Relaxed structures: Ba2ZrRuO6

In Ba2ZrRuO6 at 1.5 GPa, every Ru atom was replaced by Sn or Os. Each began in the structure of Ba2ZrRuO6, and the atoms and the lattice relaxed at 1.5 GPa within its symmetry.

Ba2ZrSnO6 (Fm-3m), at 1.5 GPa, relaxed in PBEsol (VASP):
{"group": "Fm-3m", "cell": {"a": 8.276}, "sites": [["Ba", "8c", 0.25, 0.25, 0.25], ["O", "24e", 0, 0, 0.2507], ["Sn", "4b", 0, 0, 0.5], ["Zr", "4a", 0, 0, 0]]}

Ba2ZrOsO6 (Fm-3m), at 1.5 GPa, spin-polarized, relaxed in PBEsol (VASP):
{"group": "Fm-3m", "cell": {"a": 8.147}, "sites": [["Ba", "8c", 0.25, 0.25, 0.25], ["O", "24e", 0, 0, 0.2549], ["Os", "4b", 0, 0, 0.5], ["Zr", "4a", 0, 0, 0]]}
